Relaxed structures: PdCo

In PdCo, every Pd atom was replaced by Rh or Pt. Each began in the structure of PdCo, and the atoms and the lattice relaxed within its symmetry.

PdCo (R-3m), spin-polarized, not the ground state, relaxed in revTPSS (VASP):
{"group": "R-3m", "cell": {"a": 2.649, "c": 12.685}, "sites": [["Co", "3b", 0, 0, 0.5], ["Pd", "3a", 0, 0, 0]]}

PdCo (R-3m), spin-polarized, not the ground state, relaxed in vdW-DF-cx (SIESTA):
{"group": "R-3m", "cell": {"a": 2.651, "c": 12.705}, "sites": [["Co", "3b", 0, 0, 0.5], ["Pd", "3a", 0, 0, 0]]}

RhCo (R-3m), spin-polarized, relaxed in PBEsol (VASP):
{"group": "R-3m", "cell": {"a": 2.605, "c": 12.391}, "sites": [["Co", "3b", 0, 0, 0.5], ["Rh", "3a", 0, 0, 0]]}

RhCo (R-3m), spin-polarized, relaxed in revTPSS (VASP):
{"group": "R-3m", "cell": {"a": 2.609, "c": 12.456}, "sites": [["Co", "3b", 0, 0, 0.5], ["Rh", "3a", 0, 0, 0]]}

RhCo (R-3m), spin-polarized, relaxed in vdW-DF-cx (SIESTA):
{"group": "R-3m", "cell": {"a": 2.615, "c": 12.445}, "sites": [["Co", "3b", 0, 0, 0.5], ["Rh", "3a", 0, 0, 0]]}

PtCo (R-3m), spin-polarized, not the ground state, relaxed in PBEsol (VASP):
{"group": "R-3m", "cell": {"a": 2.673, "c": 12.614}, "sites": [["Co", "3b", 0, 0, 0.5], ["Pt", "3a", 0, 0, 0]]}

PtCo (R-3m), spin-polarized, not the ground state, relaxed in revTPSS (VASP):
{"group": "R-3m", "cell": {"a": 2.673, "c": 12.671}, "sites": [["Co", "3b", 0, 0, 0.5], ["Pt", "3a", 0, 0, 0]]}

PtCo (R-3m), spin-polarized, not the ground state, relaxed in vdW-DF-cx (SIESTA):
{"group": "R-3m", "cell": {"a": 2.685, "c": 12.661}, "sites": [["Co", "3b", 0, 0, 0.5], ["Pt", "3a", 0, 0, 0]]}
